Computed properties of ScGaInN3 (Pm)

ScGaInN3 was built from Ga2AlN3 (P3m1; itself made from GaN by substitution) by replacing Al by In, then making a 1 + 1 superlattice of Ga and Sc (11-20) planes (on the ordered crystal's own axes).

VASP relaxed the cell in PBEsol, with PBE PAW potentials (N, Sc_sv, Ga_d, In_d), a 520 eV cutoff, Gaussian smearing of 0.02 eV. That geometry also served for the hybrid HSEsol (VASP). A copy was also relaxed with the machine-learned potential SevenNet-l3i5+D3(BJ).

Computing times, on virtual CPUs of a shared server
Method | k-points | One run
PBEsol (VASP) | 7×4×3 | not given
r2SCAN (GPAW) | 7×4×3 | 20 min on 8 CPUs
HSEsol (VASP) | 4×2×2 | not given
SevenNet-l3i5+D3(BJ) | n/a | under 1 s on 1 CPU
One run is the wall time to compute the 12-atom cell from scratch, at fixed geometry with those k-points, plus any analysis of its bands, orbitals and charges, which differs between methods.

data_ScGaInN3
_symmetry_space_group_name_H-M 'Pm'
_symmetry_Int_Tables_number 6
_cell_length_a 5.895
_cell_length_b 3.378
_cell_length_c 8.233
_cell_angle_alpha 90
_cell_angle_beta 90.04
_cell_angle_gamma 90
loop_
_atom_site_label
_atom_site_fract_x
_atom_site_fract_y
_atom_site_fract_z
N1 0.6571 0 0.9239
N2 0.1832 0.5 0.9101
N3 0.3192 0 0.5951
N4 0.8445 0.5 0.6008
N5 0.9998 0 0.2388
N6 0.5 0.5 0.2322
In1 0.3324 0 0.333
In2 0.832 0.5 0.3362
Sc1 0.0049 0 0.9908
Ga1 0.4988 0.5 0.9949
Sc2 0.6612 0 0.673
Ga2 0.1668 0.5 0.6712

At 0 K, SevenNet-l3i5+D3(BJ) finds no imaginary vibration in a supercell of 24 atoms.

Property | PBEsol | HSEsol | SevenNet-l3i5+D3(BJ)
Band gap (eV) | 1.03 | 2.08 | n/a
Formation energy (eV/atom) | −0.717 | n/a | −0.730
Volume per atom (Å³) | 13.66 | n/a | 13.82
Bulk modulus (GPa) | n/a | n/a | 148

In PBEsol the gap is nearly direct in this ordered cell; the valence edge is mainly N p.